Relaxed structures: ScRhGe

A uniaxial stress strained ScRhGe along [11-20]. Positive strain is tensile. The atoms and the rest of the lattice relaxed, so that the only stress is the imposed one.

ScRhGe (P-62m), unstable to distortion according to a learned potential, relaxed in r2SCAN:
{"group": "P-62m", "cell": {"a": 6.663, "c": 3.84}, "sites": [["Ge", "1a", 0, 0, 0], ["Ge", "2d", "1/3", "2/3", 0.5], ["Rh", "3g", 0, 0.7561, 0.5], ["Sc", "3f", 0, 0.4195, 0]]}

ScRhGe (P-62m), unstable to distortion according to a learned potential, relaxed in PBEsol:
{"group": "P-62m", "cell": {"a": 6.629, "c": 3.798}, "sites": [["Ge", "1a", 0, 0, 0], ["Ge", "2d", "1/3", "2/3", 0.5], ["Rh", "3g", 0, 0.7554, 0.5], ["Sc", "3f", 0, 0.4187, 0]]}

ScRhGe (P-62m), unstable to distortion according to a learned potential, relaxed in r2SCAN+rVV10:
{"group": "P-62m", "cell": {"a": 6.643, "c": 3.828}, "sites": [["Ge", "1a", 0, 0, 0], ["Ge", "2d", "1/3", "2/3", 0.5], ["Rh", "3g", 0, 0.7561, 0.5], ["Sc", "3f", 0, 0.4192, 0]]}

ScRhGe (P-62m), unstable to distortion according to a learned potential, relaxed in HSE06:
{"group": "P-62m", "cell": {"a": 6.652, "c": 3.829}, "sites": [["Ge", "1a", 0, 0, 0], ["Ge", "2d", "1/3", "2/3", 0.5], ["Rh", "3g", 0, 0.7571, 0.5], ["Sc", "3f", 0, 0.4202, 0]]}

ScRhGe (P-62m), unstable to distortion according to a learned potential, relaxed in HISS:
{"group": "P-62m", "cell": {"a": 6.64, "c": 3.811}, "sites": [["Ge", "1a", 0, 0, 0], ["Ge", "2d", "1/3", "2/3", 0.5], ["Rh", "3g", 0, 0.7575, 0.5], ["Sc", "3f", 0, 0.4201, 0]]}

ScRhGe (P-62m), -1.6% uniaxial strain along [11-20], relaxed in r2SCAN:
{"group": "Amm2", "cell": {"a": 3.863, "b": 11.584, "c": 6.556}, "sites": [["Ge", "2a", 0, 0, 0.9991], ["Ge", "4e", 0.5, 0.1668, 0.4998], ["Rh", "2b", 0.5, 0, 0.7543], ["Rh", "4e", 0.5, 0.1218, 0.1205], ["Sc", "2a", 0, 0, 0.4231], ["Sc", "4d", 0, 0.2102, 0.7915]]}

ScRhGe (P-62m), -1.6% uniaxial strain along [11-20], relaxed in PBEsol:
{"group": "Amm2", "cell": {"a": 3.827, "b": 11.516, "c": 6.523}, "sites": [["Ge", "2a", 0, 0, 0.9992], ["Ge", "4e", 0.5, 0.1668, 0.4999], ["Rh", "2b", 0.5, 0, 0.7539], ["Rh", "4e", 0.5, 0.122, 0.1207], ["Sc", "2a", 0, 0, 0.4224], ["Sc", "4d", 0, 0.21, 0.7916]]}

ScRhGe (P-62m), -1.6% uniaxial strain along [11-20], relaxed in r2SCAN+rVV10:
{"group": "Amm2", "cell": {"a": 3.85, "b": 11.551, "c": 6.537}, "sites": [["Ge", "2a", 0, 0, 0.9991], ["Ge", "4e", 0.5, 0.1668, 0.4998], ["Rh", "2b", 0.5, 0, 0.7542], ["Rh", "4e", 0.5, 0.1218, 0.1205], ["Sc", "2a", 0, 0, 0.4228], ["Sc", "4d", 0, 0.2101, 0.7916]]}

ScRhGe (P-62m), -1.6% uniaxial strain along [11-20], relaxed in HSE06:
{"group": "Amm2", "cell": {"a": 3.849, "b": 11.57, "c": 6.545}, "sites": [["Ge", "2a", 0, 0, 0.999], ["Ge", "4e", 0.5, 0.1669, 0.4998], ["Rh", "2b", 0.5, 0, 0.755], ["Rh", "4e", 0.5, 0.1213, 0.1201], ["Sc", "2a", 0, 0, 0.4238], ["Sc", "4d", 0, 0.2106, 0.7911]]}

ScRhGe (P-62m), -1.6% uniaxial strain along [11-20], relaxed in HISS:
{"group": "Amm2", "cell": {"a": 3.829, "b": 11.549, "c": 6.534}, "sites": [["Ge", "2a", 0, 0, 0.999], ["Ge", "4e", 0.5, 0.1669, 0.4998], ["Rh", "2b", 0.5, 0, 0.7555], ["Rh", "4e", 0.5, 0.1211, 0.12], ["Sc", "2a", 0, 0, 0.4235], ["Sc", "4d", 0, 0.2105, 0.7912]]}

ScRhGe (P-62m), -0.8% uniaxial strain along [11-20], relaxed in r2SCAN:
{"group": "Amm2", "cell": {"a": 3.852, "b": 11.56, "c": 6.609}, "sites": [["Ge", "2a", 0, 0, 0.9996], ["Ge", "4e", 0.5, 0.1667, 0.4999], ["Rh", "2b", 0.5, 0, 0.7552], ["Rh", "4e", 0.5, 0.1219, 0.1212], ["Sc", "2a", 0, 0, 0.4213], ["Sc", "4d", 0, 0.21, 0.7909]]}

ScRhGe (P-62m), -0.8% uniaxial strain along [11-20], relaxed in PBEsol:
{"group": "Amm2", "cell": {"a": 3.812, "b": 11.5, "c": 6.576}, "sites": [["Ge", "2a", 0, 0, 0.9996], ["Ge", "4e", 0.5, 0.1667, 0.4999], ["Rh", "2b", 0.5, 0, 0.7547], ["Rh", "4e", 0.5, 0.1222, 0.1215], ["Sc", "2a", 0, 0, 0.4205], ["Sc", "4d", 0, 0.2096, 0.7912]]}

ScRhGe (P-62m), -0.8% uniaxial strain along [11-20], relaxed in r2SCAN+rVV10:
{"group": "Amm2", "cell": {"a": 3.839, "b": 11.528, "c": 6.59}, "sites": [["Ge", "2a", 0, 0, 0.9996], ["Ge", "4e", 0.5, 0.1667, 0.4999], ["Rh", "2b", 0.5, 0, 0.7552], ["Rh", "4e", 0.5, 0.1219, 0.1213], ["Sc", "2a", 0, 0, 0.421], ["Sc", "4d", 0, 0.2099, 0.791]]}

ScRhGe (P-62m), -0.8% uniaxial strain along [11-20], relaxed in HSE06:
{"group": "Amm2", "cell": {"a": 3.839, "b": 11.545, "c": 6.599}, "sites": [["Ge", "2a", 0, 0, 0.9995], ["Ge", "4e", 0.5, 0.1668, 0.4999], ["Rh", "2b", 0.5, 0, 0.7561], ["Rh", "4e", 0.5, 0.1214, 0.1208], ["Sc", "2a", 0, 0, 0.422], ["Sc", "4d", 0, 0.2103, 0.7905]]}

ScRhGe (P-62m), -0.8% uniaxial strain along [11-20], relaxed in HISS:
{"group": "Amm2", "cell": {"a": 3.82, "b": 11.524, "c": 6.587}, "sites": [["Ge", "2a", 0, 0, 0.9995], ["Ge", "4e", 0.5, 0.1668, 0.4999], ["Rh", "2b", 0.5, 0, 0.7565], ["Rh", "4e", 0.5, 0.1212, 0.1206], ["Sc", "2a", 0, 0, 0.4218], ["Sc", "4d", 0, 0.2103, 0.7905]]}

ScRhGe (P-62m), +0.8% uniaxial strain along [11-20], relaxed in r2SCAN:
{"group": "Amm2", "cell": {"a": 3.828, "b": 11.522, "c": 6.716}, "sites": [["Ge", "2a", 0, 0, 0.9996], ["Ge", "4e", 0.5, 0.1666, 0.4998], ["Rh", "2b", 0.5, 0, 0.2431], ["Rh", "4e", 0.5, 0.1221, 0.8773], ["Sc", "2a", 0, 0, 0.5824], ["Sc", "4d", 0, 0.2095, 0.2102]]}

ScRhGe (P-62m), +0.8% uniaxial strain along [11-20], relaxed in PBEsol:
{"group": "Amm2", "cell": {"a": 3.785, "b": 11.465, "c": 6.682}, "sites": [["Ge", "2a", 0, 0, 0.9997], ["Ge", "4e", 0.5, 0.1666, 0.4999], ["Rh", "2b", 0.5, 0, 0.2438], ["Rh", "4e", 0.5, 0.1224, 0.877], ["Sc", "2a", 0, 0, 0.5832], ["Sc", "4d", 0, 0.2091, 0.2098]]}

ScRhGe (P-62m), +0.8% uniaxial strain along [11-20], relaxed in r2SCAN+rVV10:
{"group": "Amm2", "cell": {"a": 3.815, "b": 11.488, "c": 6.697}, "sites": [["Ge", "2a", 0, 0, 0.9996], ["Ge", "4e", 0.5, 0.1666, 0.4999], ["Rh", "2b", 0.5, 0, 0.2431], ["Rh", "4e", 0.5, 0.1221, 0.8773], ["Sc", "2a", 0, 0, 0.5826], ["Sc", "4d", 0, 0.2093, 0.2101]]}

ScRhGe (P-62m), +0.8% uniaxial strain along [11-20], relaxed in HSE06:
{"group": "Amm2", "cell": {"a": 3.819, "b": 11.501, "c": 6.705}, "sites": [["Ge", "2a", 0, 0, 0.9996], ["Ge", "4e", 0.5, 0.1666, 0.4999], ["Rh", "2b", 0.5, 0, 0.242], ["Rh", "4e", 0.5, 0.1215, 0.8779], ["Sc", "2a", 0, 0, 0.5817], ["Sc", "4d", 0, 0.2098, 0.2106]]}

ScRhGe (P-62m), +0.8% uniaxial strain along [11-20], relaxed in HISS:
{"group": "Amm2", "cell": {"a": 3.801, "b": 11.481, "c": 6.694}, "sites": [["Ge", "2a", 0, 0, 0.9995], ["Ge", "4e", 0.5, 0.1666, 0.4999], ["Rh", "2b", 0.5, 0, 0.2415], ["Rh", "4e", 0.5, 0.1213, 0.8782], ["Sc", "2a", 0, 0, 0.5816], ["Sc", "4d", 0, 0.2098, 0.2106]]}

ScRhGe (P-62m), +1.6% uniaxial strain along [11-20], relaxed in r2SCAN:
{"group": "Amm2", "cell": {"a": 3.815, "b": 11.506, "c": 6.769}, "sites": [["Ge", "2a", 0, 0, 0.9993], ["Ge", "4e", 0.5, 0.1666, 0.4996], ["Rh", "2b", 0.5, 0, 0.2423], ["Rh", "4e", 0.5, 0.1222, 0.8767], ["Sc", "2a", 0, 0, 0.5843], ["Sc", "4d", 0, 0.2092, 0.2107]]}

ScRhGe (P-62m), +1.6% uniaxial strain along [11-20], relaxed in PBEsol:
{"group": "Amm2", "cell": {"a": 3.772, "b": 11.448, "c": 6.735}, "sites": [["Ge", "2a", 0, 0, 0.9994], ["Ge", "4e", 0.5, 0.1666, 0.4997], ["Rh", "2b", 0.5, 0, 0.2432], ["Rh", "4e", 0.5, 0.1225, 0.8762], ["Sc", "2a", 0, 0, 0.585], ["Sc", "4d", 0, 0.2088, 0.2103]]}

ScRhGe (P-62m), +1.6% uniaxial strain along [11-20], relaxed in r2SCAN+rVV10:
{"group": "Amm2", "cell": {"a": 3.803, "b": 11.471, "c": 6.75}, "sites": [["Ge", "2a", 0, 0, 0.9993], ["Ge", "4e", 0.5, 0.1666, 0.4997], ["Rh", "2b", 0.5, 0, 0.2424], ["Rh", "4e", 0.5, 0.1222, 0.8766], ["Sc", "2a", 0, 0, 0.5845], ["Sc", "4d", 0, 0.2091, 0.2106]]}

ScRhGe (P-62m), +1.6% uniaxial strain along [11-20], relaxed in HSE06:
{"group": "Amm2", "cell": {"a": 3.809, "b": 11.481, "c": 6.758}, "sites": [["Ge", "2a", 0, 0, 0.9991], ["Ge", "4e", 0.5, 0.1665, 0.4997], ["Rh", "2b", 0.5, 0, 0.241], ["Rh", "4e", 0.5, 0.1216, 0.8773], ["Sc", "2a", 0, 0, 0.5836], ["Sc", "4d", 0, 0.2095, 0.2111]]}

ScRhGe (P-62m), +1.6% uniaxial strain along [11-20], relaxed in HISS:
{"group": "Amm2", "cell": {"a": 3.792, "b": 11.461, "c": 6.747}, "sites": [["Ge", "2a", 0, 0, 0.999], ["Ge", "4e", 0.5, 0.1665, 0.4997], ["Rh", "2b", 0.5, 0, 0.2406], ["Rh", "4e", 0.5, 0.1214, 0.8777], ["Sc", "2a", 0, 0, 0.5834], ["Sc", "4d", 0, 0.2095, 0.2111]]}

ScRhGe (P-62m), +1.6% uniaxial strain along [11-20], other dimensions held, relaxed in r2SCAN:
{"group": "Amm2", "cell": {"a": 3.84, "b": 11.54, "c": 6.769}, "sites": [["Ge", "2a", 0, 0, 0.9994], ["Ge", "4e", 0.5, 0.1666, 0.4997], ["Rh", "2b", 0.5, 0, 0.2423], ["Rh", "4e", 0.5, 0.122, 0.877], ["Sc", "2a", 0, 0, 0.5835], ["Sc", "4d", 0, 0.2095, 0.2107]]}

ScRhGe (P-62m), +1.6% uniaxial strain along [11-20], other dimensions held, relaxed in PBEsol:
{"group": "Amm2", "cell": {"a": 3.798, "b": 11.482, "c": 6.735}, "sites": [["Ge", "2a", 0, 0, 0.9995], ["Ge", "4e", 0.5, 0.1666, 0.4997], ["Rh", "2b", 0.5, 0, 0.243], ["Rh", "4e", 0.5, 0.1223, 0.8766], ["Sc", "2a", 0, 0, 0.5842], ["Sc", "4d", 0, 0.2091, 0.2103]]}

ScRhGe (P-62m), +1.6% uniaxial strain along [11-20], other dimensions held, relaxed in r2SCAN+rVV10:
{"group": "Amm2", "cell": {"a": 3.828, "b": 11.507, "c": 6.75}, "sites": [["Ge", "2a", 0, 0, 0.9994], ["Ge", "4e", 0.5, 0.1666, 0.4997], ["Rh", "2b", 0.5, 0, 0.2423], ["Rh", "4e", 0.5, 0.122, 0.877], ["Sc", "2a", 0, 0, 0.5837], ["Sc", "4d", 0, 0.2093, 0.2106]]}

ScRhGe (P-62m), +1.6% uniaxial strain along [11-20], other dimensions held, relaxed in HSE06:
{"group": "Amm2", "cell": {"a": 3.83, "b": 11.521, "c": 6.758}, "sites": [["Ge", "2a", 0, 0, 0.9993], ["Ge", "4e", 0.5, 0.1666, 0.4997], ["Rh", "2b", 0.5, 0, 0.2411], ["Rh", "4e", 0.5, 0.1215, 0.8777], ["Sc", "2a", 0, 0, 0.5827], ["Sc", "4d", 0, 0.2098, 0.2111]]}

ScRhGe (P-62m), +1.6% uniaxial strain along [11-20], other dimensions held, relaxed in HISS:
{"group": "Amm2", "cell": {"a": 3.811, "b": 11.502, "c": 6.747}, "sites": [["Ge", "2a", 0, 0, 0.9992], ["Ge", "4e", 0.5, 0.1666, 0.4998], ["Rh", "2b", 0.5, 0, 0.2406], ["Rh", "4e", 0.5, 0.1212, 0.878], ["Sc", "2a", 0, 0, 0.5826], ["Sc", "4d", 0, 0.2097, 0.211]]}
